Relaxed structures: Mg9LaY2

In Mg9LaY2, one La atom in 4 was replaced by K, Sr or Ba. All runs used one cell of 48 atoms, in which the atoms and the lattice relaxed.

Mg9LaY2 (R-3m), relaxed in r2SCAN:
{"group": "R-3m", "cell": {"a": 6.074, "c": 29.483}, "sites": [["La", "3a", 0, 0, 0], ["Mg", "3b", 0, 0, 0.5], ["Mg", "6c", 0, 0, 0.3341], ["Mg", "18h", 0.0052, 0.5026, 0.9151], ["Y", "6c", 0, 0, 0.1439]]}

Mg9LaY2 (R-3m), relaxed in PBEsol:
{"group": "R-3m", "cell": {"a": 6.003, "c": 29.402}, "sites": [["La", "3a", 0, 0, 0], ["Mg", "3b", 0, 0, 0.5], ["Mg", "6c", 0, 0, 0.3342], ["Mg", "18h", 0.0051, 0.5026, 0.9149], ["Y", "6c", 0, 0, 0.1446]]}

Mg9LaY2 (R-3m), relaxed in HSE06:
{"group": "R-3m", "cell": {"a": 6.085, "c": 29.488}, "sites": [["La", "3a", 0, 0, 0], ["Mg", "3b", 0, 0, 0.5], ["Mg", "6c", 0, 0, 0.3342], ["Mg", "18h", 0.0056, 0.5028, 0.915], ["Y", "6c", 0, 0, 0.1438]]}

Mg9LaY2 (R-3m), relaxed in HSEsol:
{"group": "R-3m", "cell": {"a": 6.038, "c": 29.344}, "sites": [["La", "3a", 0, 0, 0], ["Mg", "3b", 0, 0, 0.5], ["Mg", "6c", 0, 0, 0.3342], ["Mg", "18h", 0.0055, 0.5028, 0.915], ["Y", "6c", 0, 0, 0.1439]]}

K substituting for La in Mg9LaY2 (R-3m), 1 in 4, relaxed in r2SCAN:
{"group": "R-3m", "cell": {"a": 12.184, "c": 29.632}, "sites": [["K", "3a", 0, 0, 0], ["La", "9e", 0, 0.5, 0], ["Mg", "3b", 0, 0, 0.5], ["Mg", "6c", 0, 0, 0.3341], ["Mg", "9d", 0, 0.5, 0.5], ["Mg", "18h", 0.0019, 0.501, 0.3343], ["Mg", "18h", 0.0818, 0.1636, 0.7515], ["Mg", "18h", 0.0842, 0.1683, 0.582], ["Mg", "36i", 0.0029, 0.2558, 0.0858], ["Y", "6c", 0, 0, 0.1457], ["Y", "18h", 0.0002, 0.5001, 0.8545]]}

K substituting for La in Mg9LaY2 (R-3m), 1 in 4, relaxed in PBEsol:
{"group": "R-3m", "cell": {"a": 12.051, "c": 29.522}, "sites": [["K", "3a", 0, 0, 0], ["La", "9e", 0, 0.5, 0], ["Mg", "3b", 0, 0, 0.5], ["Mg", "6c", 0, 0, 0.334], ["Mg", "9d", 0, 0.5, 0.5], ["Mg", "18h", 0.0025, 0.5013, 0.3343], ["Mg", "18h", 0.0818, 0.1636, 0.7518], ["Mg", "18h", 0.0841, 0.1682, 0.5818], ["Mg", "36i", 0.0029, 0.256, 0.086], ["Y", "6c", 0, 0, 0.1461], ["Y", "18h", 0.0001, 0.5001, 0.8541]]}

K substituting for La in Mg9LaY2 (R-3m), 1 in 4, relaxed in HSE06:
{"group": "R-3m", "cell": {"a": 12.205, "c": 29.665}, "sites": [["K", "3a", 0, 0, 0], ["La", "9e", 0, 0.5, 0], ["Mg", "3b", 0, 0, 0.5], ["Mg", "6c", 0, 0, 0.3342], ["Mg", "9d", 0, 0.5, 0.5], ["Mg", "18h", 0.0022, 0.5011, 0.3344], ["Mg", "18h", 0.0817, 0.1634, 0.7516], ["Mg", "18h", 0.0842, 0.1685, 0.5819], ["Mg", "36i", 0.0033, 0.2564, 0.086], ["Y", "6c", 0, 0, 0.1457], ["Y", "18h", 0.0002, 0.5001, 0.854]]}

Sr substituting for La in Mg9LaY2 (R-3m), 1 in 4, relaxed in r2SCAN:
{"group": "R-3m", "cell": {"a": 12.176, "c": 29.533}, "sites": [["La", "9e", 0, 0.5, 0], ["Mg", "3b", 0, 0, 0.5], ["Mg", "6c", 0, 0, 0.334], ["Mg", "9d", 0, 0.5, 0.5], ["Mg", "18h", 0.0023, 0.5012, 0.3342], ["Mg", "18h", 0.0818, 0.1637, 0.7517], ["Mg", "18h", 0.0844, 0.1687, 0.5818], ["Mg", "36i", 0.0027, 0.2536, 0.0853], ["Sr", "3a", 0, 0, 0], ["Y", "6c", 0, 0, 0.1446], ["Y", "18h", 0.0001, 0.5, 0.8554]]}

Sr substituting for La in Mg9LaY2 (R-3m), 1 in 4, relaxed in PBEsol:
{"group": "R-3m", "cell": {"a": 12.043, "c": 29.429}, "sites": [["La", "9e", 0, 0.5, 0], ["Mg", "3b", 0, 0, 0.5], ["Mg", "6c", 0, 0, 0.334], ["Mg", "9d", 0, 0.5, 0.5], ["Mg", "18h", 0.003, 0.5015, 0.3343], ["Mg", "18h", 0.0818, 0.1636, 0.752], ["Mg", "18h", 0.0843, 0.1686, 0.5816], ["Mg", "36i", 0.0028, 0.2538, 0.0854], ["Sr", "3a", 0, 0, 0], ["Y", "6c", 0, 0, 0.145], ["Y", "18h", 0, 0.5, 0.8549]]}

Sr substituting for La in Mg9LaY2 (R-3m), 1 in 4, relaxed in HSE06:
{"group": "R-3m", "cell": {"a": 12.198, "c": 29.562}, "sites": [["La", "9e", 0, 0.5, 0], ["Mg", "3b", 0, 0, 0.5], ["Mg", "6c", 0, 0, 0.3341], ["Mg", "9d", 0, 0.5, 0.5], ["Mg", "18h", 0.0029, 0.5014, 0.3344], ["Mg", "18h", 0.0817, 0.1634, 0.7518], ["Mg", "18h", 0.0844, 0.1689, 0.5817], ["Mg", "36i", 0.003, 0.2541, 0.0854], ["Sr", "3a", 0, 0, 0], ["Y", "6c", 0, 0, 0.1446], ["Y", "18h", 0.0001, 0.5001, 0.8551]]}

Ba substituting for La in Mg9LaY2 (R-3m), 1 in 4, relaxed in r2SCAN:
{"group": "R-3m", "cell": {"a": 12.197, "c": 29.611}, "sites": [["Ba", "3a", 0, 0, 0], ["La", "9e", 0, 0.5, 0], ["Mg", "3b", 0, 0, 0.5], ["Mg", "6c", 0, 0, 0.3341], ["Mg", "9d", 0, 0.5, 0.5], ["Mg", "18h", 0.0068, 0.5034, 0.3343], ["Mg", "18h", 0.0817, 0.1633, 0.752], ["Mg", "18h", 0.0842, 0.1684, 0.5815], ["Mg", "36i", 0.0028, 0.2549, 0.0853], ["Y", "6c", 0, 0, 0.145], ["Y", "18h", 0.0001, 0.5, 0.8549]]}

Ba substituting for La in Mg9LaY2 (R-3m), 1 in 4, relaxed in PBEsol:
{"group": "R-3m", "cell": {"a": 12.058, "c": 29.498}, "sites": [["Ba", "3a", 0, 0, 0], ["La", "9e", 0, 0.5, 0], ["Mg", "3b", 0, 0, 0.5], ["Mg", "6c", 0, 0, 0.3341], ["Mg", "9d", 0, 0.5, 0.5], ["Mg", "18h", 0.0069, 0.5035, 0.3343], ["Mg", "18h", 0.0817, 0.1633, 0.7523], ["Mg", "18h", 0.0842, 0.1684, 0.5814], ["Mg", "36i", 0.0028, 0.2549, 0.0855], ["Y", "6c", 0, 0, 0.1454], ["Y", "18h", 0, 0.5, 0.1456]]}

Ba substituting for La in Mg9LaY2 (R-3m), 1 in 4, relaxed in HSE06:
{"group": "R-3m", "cell": {"a": 12.219, "c": 29.632}, "sites": [["Ba", "3a", 0, 0, 0], ["La", "9e", 0, 0.5, 0], ["Mg", "3b", 0, 0, 0.5], ["Mg", "6c", 0, 0, 0.3342], ["Mg", "9d", 0, 0.5, 0.5], ["Mg", "18h", 0.0072, 0.5036, 0.3344], ["Mg", "18h", 0.0815, 0.1631, 0.7522], ["Mg", "18h", 0.0844, 0.1687, 0.5814], ["Mg", "36i", 0.003, 0.2552, 0.0854], ["Y", "6c", 0, 0, 0.1451], ["Y", "18h", 0.0001, 0.5, 0.8545]]}

Ba substituting for La in Mg9LaY2 (R-3m), 1 in 4, relaxed in HSEsol:
{"group": "R-3m", "cell": {"a": 12.124, "c": 29.484}, "sites": [["Ba", "3a", 0, 0, 0], ["La", "9e", 0, 0.5, 0], ["Mg", "3b", 0, 0, 0.5], ["Mg", "6c", 0, 0, 0.3342], ["Mg", "9d", 0, 0.5, 0.5], ["Mg", "18h", 0.0069, 0.5034, 0.3344], ["Mg", "18h", 0.0816, 0.1631, 0.7522], ["Mg", "18h", 0.0843, 0.1687, 0.5814], ["Mg", "36i", 0.003, 0.2552, 0.0854], ["Y", "6c", 0, 0, 0.1451], ["Y", "18h", 0.0001, 0.5001, 0.8544]]}
